Relaxed structures: GeSi5

One point defect at a time was put into GeSi5: Ge vacancy; Ge interstitial. The perfect cell has 30 atoms. Its lattice was held, and the atoms relaxed.

A neutral Ge vacancy in GeSi5 (Imm2), 30-atom cell, relaxed in r2SCAN (VASP):
29
Lattice="5.8081 -5.8043 2.7356 -5.8081 -5.8043 -2.7356 7.7442 0 -5.4711" pbc="T T T"
Ge 3.928 -5.804 -6.848
Si 5.784 -9.608 -5.453
Si 1.932 -5.804 -5.451
Si 5.948 -5.804 -5.469
Si 5.784 -2.001 -5.453
Si 1.965 -7.754 -4.121
Si 5.806 -7.702 -4.082
Si 9.707 -7.72 -4.115
Si 1.965 -3.855 -4.121
Si 5.806 -3.906 -4.082
Si 9.707 -3.889 -4.115
Si 0.026 -7.77 -2.764
Si 7.747 -7.72 -2.758
Si 7.747 -3.888 -2.758
Si 0.026 -3.839 -2.764
Si 3.874 -7.671 -2.75
Si 3.874 -3.937 -2.75
Si -0.056 -9.674 -1.366
Si 3.868 -9.617 -1.371
Ge 0.269 -5.804 -1.37
Ge 11.548 -5.804 -1.365
Si 3.868 -1.992 -1.371
Si -0.056 -1.934 -1.366
Ge 7.495 -5.804 -1.313
Si 1.925 -9.647 -0.032
Si 2.423 -5.804 0.019
Si 5.324 -5.804 0.05
Si 9.558 -5.804 0.042
Si 1.925 -1.961 -0.032

A neutral Ge interstitial in GeSi5 (Imm2), 30-atom cell, relaxed in r2SCAN (VASP):
31
Lattice="5.8081 -5.8043 2.7356 -5.8081 -5.8043 -2.7356 7.7442 0 -5.4711" pbc="T T T"
Ge 3.86 -5.805 -6.846
Si 5.776 -9.644 -5.498
Si 1.917 -5.8 -5.46
Si 5.841 -1.964 -5.468
Si -1.909 -5.82 -5.434
Si 5.763 -5.807 -5.421
Si 1.855 -7.734 -4.15
Si 9.801 -7.747 -4.151
Si 5.792 -7.75 -4.133
Si 1.95 -3.886 -4.108
Si 5.799 -3.871 -4.119
Si 9.667 -3.856 -4.11
Si 7.848 -7.775 -2.869
Si -0.03 -7.774 -2.775
Si 3.789 -7.773 -2.8
Si 3.878 -3.8 -2.78
Si 7.725 -3.813 -2.794
Si -0.005 -3.977 -2.649
Si 3.859 -9.703 -1.366
Ge 11.613 -5.791 -1.389
Ge 3.828 -5.745 -1.38
Ge 7.791 -5.746 -1.379
Si 3.856 -1.937 -1.373
Si -0.008 -9.579 -1.309
Ge 5.898 -7.743 -1.332
Ge -0.02 -5.923 -1.281
Si 0.02 -1.946 -1.332
Si 1.945 -9.652 -0.016
Si 1.951 -1.963 -0.017
Si 1.934 -5.799 0.063
Si 5.796 -5.709 0.121

A neutral Ge interstitial in GeSi5 (Imm2), 30-atom cell, relaxed in PBEsol (GPAW):
31
Lattice="5.8143 -5.8091 2.7377 -5.8143 -5.8091 -2.7377 7.7524 0 -5.4754" pbc="T T T"
Ge 3.868 -5.817 -6.848
Si 5.782 -9.649 -5.494
Si 1.921 -5.794 -5.46
Si 5.859 -1.973 -5.474
Si -1.906 -5.83 -5.435
Si 5.771 -5.814 -5.412
Si 9.832 -7.761 -4.156
Si 1.832 -7.74 -4.17
Si 5.8 -7.757 -4.121
Si 1.948 -3.881 -4.11
Si 5.809 -3.875 -4.121
Si 9.68 -3.854 -4.108
Si 7.88 -7.782 -2.871
Si -0.036 -7.782 -2.774
Si 3.756 -7.787 -2.83
Si 3.886 -3.799 -2.788
Si 7.735 -3.826 -2.798
Si -0.003 -3.98 -2.654
Si 3.87 -9.709 -1.374
Ge 5.854 -7.723 -1.373
Ge 3.834 -5.751 -1.387
Ge 7.796 -5.758 -1.376
Ge 11.629 -5.801 -1.392
Si 3.857 -1.942 -1.37
Si -0.004 -9.578 -1.292
Ge -0.014 -5.93 -1.269
Si 0.021 -1.949 -1.343
Si 1.96 -9.664 -0.016
Si 1.949 -1.969 -0.021
Si 1.946 -5.804 0.077
Si 5.803 -5.701 0.135
